Relaxed structures: Cd5HgSe4Te2

One point defect at a time was put into Cd5HgSe4Te2: Se vacancy (site 4 of 4); Cd-on-Te antisite (next to 4 Cd); Te interstitial. The perfect cell has 36 atoms. Its lattice was held, and the atoms relaxed.

A neutral Se vacancy (site 4 of 4) in Cd5HgSe4Te2 (Cm), 36-atom cell, relaxed in HSE06:
35
Lattice="-2.8209 0 10.2025 -8.2256 -6.6761 0.0168 8.2256 -6.6761 -0.0168" pbc="T T T"
Cd 4.421 -8.844 0.627
Cd 4.421 -4.509 0.627
Cd -3.922 -6.676 0.677
Cd 0.593 -11.194 1.046
Cd 0.669 -6.676 1.035
Cd 0.593 -2.158 1.046
Se 1.972 -8.931 1.776
Se 1.972 -4.421 1.776
Se -6.251 -6.676 1.917
Te -1.758 -6.676 2.468
Te -1.819 -11.336 2.612
Te -1.819 -2.017 2.612
Cd -2.036 -8.969 4.046
Cd -2.036 -4.383 4.046
Cd 2.062 -9.393 4.357
Cd 2.062 -3.959 4.357
Cd -5.823 -6.676 4.595
Cd 5.7 -6.676 4.666
Se -4.432 -8.881 5.275
Se -4.432 -4.471 5.275
Se -0.039 -8.93 5.826
Se -8.191 -6.676 5.816
Se -0.039 -4.422 5.826
Cd 4.481 -6.676 7.193
Hg -0.212 -11.198 7.366
Hg -0.09 -6.676 7.402
Hg -0.212 -2.154 7.366
Cd -3.842 -8.933 7.927
Cd -3.842 -4.419 7.927
Se -2.586 -11.173 8.601
Se -2.515 -6.676 8.569
Se -2.586 -2.179 8.601
Te 2.091 -6.676 9.053
Te -6.352 -8.911 9.235
Te -6.352 -4.441 9.235

A neutral Se vacancy (site 4 of 4) in Cd5HgSe4Te2 (Cm), 36-atom cell, relaxed in PBEsol:
35
Lattice="-2.7986 0 10.0959 -8.1411 -6.6119 0.022 8.1411 -6.6119 -0.022" pbc="T T T"
Cd 4.382 -8.764 0.625
Cd 4.382 -4.46 0.625
Cd -3.886 -6.612 0.678
Cd 0.576 -11.087 1.04
Cd 0.663 -6.612 1.011
Cd 0.576 -2.137 1.04
Se 1.948 -8.85 1.736
Se 1.948 -4.374 1.736
Se -6.195 -6.612 1.903
Te -1.735 -6.612 2.443
Te -1.804 -11.253 2.61
Te -1.804 -1.971 2.61
Cd -2.02 -8.886 3.998
Cd -2.02 -4.338 3.998
Cd 2.041 -9.302 4.301
Cd 2.041 -3.922 4.301
Cd -5.768 -6.612 4.55
Cd 5.584 -6.612 4.632
Se -4.385 -8.791 5.225
Se -4.385 -4.433 5.225
Se -8.139 -6.612 5.725
Se -0.043 -8.842 5.765
Se -0.043 -4.382 5.765
Cd 4.415 -6.612 7.133
Hg -0.208 -11.096 7.275
Hg -0.07 -6.612 7.319
Hg -0.208 -2.128 7.275
Cd -3.799 -8.849 7.849
Cd -3.799 -4.375 7.849
Se -2.571 -11.081 8.509
Se -2.486 -6.612 8.467
Se -2.571 -2.142 8.509
Te 2.097 -6.612 8.971
Te -6.283 -8.822 9.144
Te -6.283 -4.402 9.144

A neutral Se vacancy (site 4 of 4) in Cd5HgSe4Te2 (Cm), 36-atom cell, relaxed in r2SCAN:
35
Lattice="-2.8219 0 10.1887 -8.2164 -6.6726 0.0201 8.2164 -6.6726 -0.0201" pbc="T T T"
Cd 4.417 -8.842 0.63
Cd 4.417 -4.503 0.63
Cd -3.92 -6.673 0.683
Cd 0.587 -11.19 1.044
Cd 0.667 -6.673 1.025
Cd 0.587 -2.155 1.044
Se 1.967 -8.928 1.763
Se 1.967 -4.418 1.763
Se -6.248 -6.673 1.918
Te -1.753 -6.673 2.47
Te -1.818 -11.331 2.622
Te -1.818 -2.014 2.622
Cd -2.033 -8.962 4.049
Cd -2.033 -4.383 4.049
Cd 2.054 -9.388 4.345
Cd 2.054 -3.957 4.345
Cd -5.815 -6.673 4.591
Cd 5.651 -6.673 4.656
Se -4.429 -8.877 5.27
Se -4.429 -4.468 5.27
Se -0.036 -8.92 5.823
Se -8.199 -6.673 5.776
Se -0.036 -4.425 5.823
Cd 4.46 -6.673 7.164
Hg -0.207 -11.207 7.349
Hg -0.207 -2.138 7.349
Hg -0.084 -6.673 7.416
Cd -3.83 -8.937 7.914
Cd -3.83 -4.408 7.914
Se -2.591 -11.183 8.586
Se -2.523 -6.673 8.552
Se -2.591 -2.163 8.586
Te 2.11 -6.673 9.049
Te -6.339 -8.904 9.226
Te -6.339 -4.441 9.226

A neutral Cd-on-Te antisite (next to 4 Cd) in Cd5HgSe4Te2 (Cm), 36-atom cell, relaxed in HSE06:
36
Lattice="-2.8209 0 10.2025 -8.2256 -6.6761 0.0168 8.2256 -6.6761 -0.0168" pbc="T T T"
Cd 3.789 -8.901 0.315
Cd 0.838 -2.225 0.691
Cd -3.801 -6.634 0.818
Cd 4.425 -4.493 0.802
Cd 0.553 -11.211 1.121
Cd 0.553 -6.592 1.121
Se -6.234 -6.705 1.835
Se 1.992 -4.421 1.819
Se 1.78 -8.901 1.924
Cd -1.594 -2.225 1.883
Te -1.777 -11.446 2.712
Te -1.777 -6.357 2.712
Cd -2.05 -8.901 4.025
Cd 6.025 -7.412 4.328
Cd -2.2 -3.715 4.345
Cd -5.845 -6.715 4.492
Cd 2.381 -4.412 4.476
Cd 2.262 -8.901 4.651
Se -4.456 -8.901 5.247
Se 3.619 -6.676 5.266
Se -4.607 -4.451 5.283
Se -8.21 -6.717 5.78
Se 0.015 -4.41 5.763
Se -0.109 -8.901 5.867
Hg -0.223 -11.21 7.279
Hg -0.223 -6.593 7.279
Hg 0.141 -2.225 7.289
Cd 4.361 -6.706 7.839
Cd -3.835 -8.901 7.863
Cd -3.864 -4.421 7.856
Se -2.423 -2.225 8.279
Se -2.576 -11.155 8.632
Se -2.576 -6.648 8.632
Te 1.85 -6.653 9.205
Te -6.376 -4.474 9.221
Te -6.253 -8.901 9.369

A neutral Cd-on-Te antisite (next to 4 Cd) in Cd5HgSe4Te2 (Cm), 36-atom cell, relaxed in PBEsol:
36
Lattice="-2.7986 0 10.0959 -8.1411 -6.6119 0.022 8.1411 -6.6119 -0.022" pbc="T T T"
Cd 3.792 -8.816 0.341
Cd 0.89 -2.204 0.711
Cd -3.781 -6.568 0.838
Cd 4.36 -4.452 0.816
Cd 0.524 -11.082 1.1
Cd 0.524 -6.549 1.1
Cd -1.676 -2.204 1.725
Se -6.209 -6.634 1.843
Se 1.932 -4.385 1.821
Se 1.758 -8.816 1.901
Te -1.763 -11.345 2.713
Te -1.763 -6.286 2.713
Cd -2.048 -8.816 4.002
Cd 6.014 -7.354 4.202
Cd -2.127 -3.665 4.224
Cd -5.784 -6.637 4.477
Cd 2.357 -4.383 4.455
Cd 2.244 -8.816 4.587
Se -4.425 -8.816 5.206
Se 3.625 -6.627 5.171
Se -4.516 -4.393 5.193
Se -8.136 -6.655 5.73
Se 0.005 -4.365 5.708
Se -0.103 -8.816 5.798
Hg -0.235 -11.09 7.208
Hg -0.235 -6.542 7.208
Hg 0.136 -2.204 7.23
Cd 4.314 -6.642 7.732
Cd -3.807 -8.816 7.793
Cd -3.828 -4.378 7.754
Se -2.411 -2.204 8.238
Se -2.568 -11.048 8.543
Se -2.568 -6.584 8.543
Te 1.838 -6.575 9.109
Te -6.303 -4.445 9.131
Te -6.191 -8.816 9.314

A neutral Cd-on-Te antisite (next to 4 Cd) in Cd5HgSe4Te2 (Cm), 36-atom cell, relaxed in r2SCAN:
36
Lattice="-2.8219 0 10.1887 -8.2164 -6.6726 0.0201 8.2164 -6.6726 -0.0201" pbc="T T T"
Cd 3.831 -8.897 0.355
Cd 0.794 -2.224 0.682
Cd -3.805 -6.631 0.837
Cd 4.411 -4.49 0.817
Cd 0.546 -11.199 1.119
Cd 0.546 -6.595 1.119
Se -6.249 -6.712 1.829
Se 1.968 -4.409 1.809
Se 1.783 -8.897 1.925
Cd -1.64 -2.224 1.856
Te -1.775 -11.45 2.727
Te -1.775 -6.344 2.727
Cd -2.058 -8.897 4.019
Cd 6.012 -7.434 4.303
Cd -2.205 -3.687 4.323
Cd -5.849 -6.712 4.483
Cd 2.367 -4.409 4.463
Cd 2.248 -8.897 4.646
Se -4.462 -8.897 5.238
Se 3.609 -6.669 5.246
Se -4.607 -4.452 5.266
Se 0.004 -4.398 5.744
Se -8.212 -6.723 5.764
Se -0.119 -8.897 5.86
Hg -0.21 -11.212 7.27
Hg -0.21 -6.582 7.27
Hg 0.189 -2.224 7.288
Cd -3.813 -8.897 7.844
Cd 4.362 -6.702 7.815
Cd -3.854 -4.419 7.835
Se -2.415 -2.224 8.251
Se -2.575 -11.151 8.622
Se -2.575 -6.643 8.622
Te 1.859 -6.647 9.201
Te -6.357 -4.474 9.221
Te -6.218 -8.897 9.383

A neutral Te interstitial in Cd5HgSe4Te2 (Cm), 36-atom cell, relaxed in HSE06:
37
Lattice="-2.8209 0 10.2025 -8.2256 -6.6761 0.0168 8.2256 -6.6761 -0.0168" pbc="T T T"
Cd 4.427 -8.924 0.487
Cd -4.021 -6.743 0.698
Cd 4.287 -4.607 0.779
Cd 0.773 -11.163 1.01
Cd 0.71 -2.406 1.148
Cd 0.632 -6.901 1.352
Se 2.161 -9.041 1.749
Se -6.349 -6.775 1.922
Se 1.941 -4.641 2.007
Te -1.687 -11.117 2.428
Te -1.944 -6.817 2.513
Te -1.778 -2.361 2.464
Cd 6.392 -6.698 3.982
Cd -2.553 -9.054 4.077
Cd -2.038 -4.589 4.157
Cd 2.933 -9.066 4.395
Cd -5.845 -6.806 4.551
Se 0.777 -7.714 4.711
Cd 2.242 -4.85 4.702
Se 4.09 -6.725 5.226
Se -4.42 -4.652 5.349
Se -4.819 -9.12 5.378
Se -8.177 -6.824 5.835
Se -0.119 -4.473 5.952
Te -0.797 -8.864 6.28
Hg -0.159 -11.382 7.295
Hg -0.249 -2.276 7.408
Cd 4.415 -6.71 7.837
Hg -0.507 -6.341 7.791
Cd -4.002 -8.965 7.938
Cd -3.913 -4.468 7.973
Se -2.58 -11.159 8.612
Se -2.605 -2.273 8.708
Se -2.829 -6.712 8.916
Te 1.879 -6.664 9.13
Te -6.415 -4.568 9.213
Te -6.473 -9.019 9.331

A neutral Te interstitial in Cd5HgSe4Te2 (Cm), 36-atom cell, relaxed in PBEsol:
37
Lattice="-2.7986 0 10.0959 -8.1411 -6.6119 0.022 8.1411 -6.6119 -0.022" pbc="T T T"
Cd 4.413 -8.795 0.434
Cd -4.026 -6.632 0.674
Cd 4.277 -4.533 0.845
Cd 0.779 -11.021 0.998
Cd 0.708 -2.403 1.155
Cd 0.609 -6.842 1.322
Se 2.179 -8.928 1.724
Se -6.318 -6.704 1.906
Se 1.92 -4.619 1.99
Te -1.769 -2.347 2.435
Te -1.621 -10.952 2.467
Te -1.957 -6.736 2.469
Cd 6.329 -6.635 3.91
Cd -2.576 -8.916 4.081
Cd -2.052 -4.545 4.122
Cd 2.922 -8.997 4.364
Se 0.711 -7.695 4.477
Cd -5.769 -6.8 4.501
Cd 2.135 -4.989 4.647
Se 4.07 -6.716 5.2
Se -4.84 -9.135 5.312
Se -4.402 -4.648 5.309
Se -8.088 -6.786 5.762
Se -0.143 -4.422 5.89
Te -0.782 -8.69 6.253
Hg -0.141 -11.237 7.107
Hg -0.227 -2.247 7.37
Cd -3.977 -8.902 7.813
Cd 4.424 -6.634 7.782
Hg -0.503 -6.222 7.771
Cd -3.876 -4.428 7.901
Se -2.515 -11.024 8.513
Se -2.576 -2.262 8.638
Se -2.834 -6.671 8.822
Te 1.905 -6.521 9.049
Te -6.374 -4.495 9.092
Te -6.381 -8.919 9.277

A neutral Te interstitial in Cd5HgSe4Te2 (Cm), 36-atom cell, relaxed in r2SCAN:
37
Lattice="-2.8219 0 10.1887 -8.2164 -6.6726 0.0201 8.2164 -6.6726 -0.0201" pbc="T T T"
Cd 4.425 -8.904 0.442
Cd -4.049 -6.729 0.68
Cd 4.29 -4.636 0.807
Cd 0.794 -11.165 0.976
Cd 0.718 -2.441 1.162
Cd 0.616 -6.928 1.409
Se 2.179 -9.051 1.745
Se -6.363 -6.787 1.921
Se 1.943 -4.668 2.027
Te -1.653 -11.089 2.425
Te -1.789 -2.38 2.441
Te -1.984 -6.803 2.512
Cd 6.412 -6.704 3.926
Cd -2.572 -9.05 4.081
Cd -2.07 -4.582 4.167
Cd 2.949 -9.051 4.386
Cd -5.816 -6.831 4.538
Se 0.79 -7.674 4.688
Cd 2.207 -4.921 4.729
Se 4.131 -6.732 5.213
Se -4.837 -9.16 5.376
Se -4.446 -4.658 5.361
Se -8.157 -6.842 5.802
Se -0.146 -4.424 5.946
Te -0.802 -8.794 6.279
Hg -0.114 -11.332 7.15
Hg -0.254 -2.238 7.449
Cd 4.446 -6.693 7.823
Hg -0.55 -6.239 7.831
Cd -4.002 -8.975 7.925
Cd -3.918 -4.477 7.982
Se -2.546 -11.141 8.574
Se -2.623 -2.277 8.718
Se -2.853 -6.722 8.947
Te 1.886 -6.641 9.084
Te -6.44 -4.566 9.177
Te -6.457 -9.03 9.35
